Crystal record: RbKMnF5 (C2/m)

The starting structure is that of K2FeF5 (C2/m), with Fe replaced by Mn, and the K on one of its sites replaced by Rb.

VASP relaxed the atoms and the lattice in PBE+U, with PBE PAW potentials (F, K_sv, Mn_pv, Rb_sv), a 520 eV cutoff, Gaussian smearing of 0.05 eV, U = 3.9 eV on Mn d and 4×4×4 k-points along the computed cell's own vectors. r2SCAN was run once at that geometry, with no U, from the same starting spins. The spins are collinear and spin–orbit coupling is left out, so no moment has an orbital part. An atom's moment is the part within a sphere round it, so the atoms' moments needn't add up to the cell's. In a test, such moments on V to Ni lay typically 0.2 to 0.4 μB from measured ordered moments. In a test, a search of spin orders like the one below ended with antiparallel spins for three in four known antiferromagnets, and with parallel ones for seven in eight ferromagnets.

Computing times, on virtual CPUs of a shared Intel Xeon server
Method | k-points | Work | Runs | Total CPU time
PBE+U (VASP) | 4×4×4 | 1 cell of 16 atoms, relaxed | 3 | 82 min
r2SCAN (VASP) | 4×4×4 | 1 cell of 16 atoms, fixed geometry | 1 | 88 min
A total includes any relaxation, mostly from another method's geometry, and further runs for band edges, spin states, other properties or references, whose cells and meshes can differ.

A machine-learned potential finds that the relaxed structure, once disturbed, distorts and gains about 7 meV per atom or more. The PBE+U formation energy is against the pure elements, each relaxed by the same method but with no U on Mn. It includes the fitted corrections of Wang et al. (2021) that the Materials Project uses: −0.462 eV for each F and −1.668 eV for each Mn. In a test on known compounds, such values lay typically 0.05 eV per atom from measured enthalpies, and over 0.18 in one case of ten. It doesn't show whether the crystal is stable against other compounds.

Net spin moment of the 16-atom cell: PBE+U gives 8.00 μB, r2SCAN gives 8.00 μB
Formation energy: PBE+U gives −2.969 eV/atom
Volume: PBE+U gives 16.98 Å³ per atom

In PBE+U the state given has parallel spins, and a gap at the computed k-points. Its spins started with sizes of 5 μB on Mn. The crystal was first relaxed from a start with parallel spins, and one other pattern of signs was then tried at that geometry. The first state is the one given. The other had antiparallel spins that cancel, and lay 9 meV per atom of Mn above it. So small a difference leaves the true order open. The relaxation kept the symmetry of the atoms and their starting spins. Any distortions of under 0.02 Å were then averaged out.

The crystal is monoclinic (C2/m). Its 16-atom cell in extended XYZ format, in Å:
16
Lattice="6.6899 -3.001 0.0105 6.6899 3.001 0.0105 -3.5304 0 6.7595" pbc="T T T"
F 1.58 -1.5 3.385
F 1.58 1.5 3.385
F 10.166 0 4.608
F -0.317 0 2.172
F 6.437 0 4.787
F 3.413 0 1.994
F 1.659 -1.554 6.18
F 1.659 1.554 6.18
F 8.191 1.554 0.601
F 8.191 -1.554 0.601
K 6.208 0 1.627
K 3.641 0 5.153
Mn 8.321 0 4.829
Mn 1.529 0 1.951
Rb 10.348 0 1.472
Rb -0.499 0 5.309

Spin moments in μB, in the same order of atoms:
PBE+U: 0.03 0.03 −0.02 −0.02 −0.01 −0.01 0.03 0.03 0.03 0.03 0.00 0.00 3.84 3.84 0.00 0.00
r2SCAN: 0.03 0.03 0.00 0.00 0.00 0.00 0.05 0.05 0.05 0.05 0.00 0.00 3.76 3.76 0.00 0.00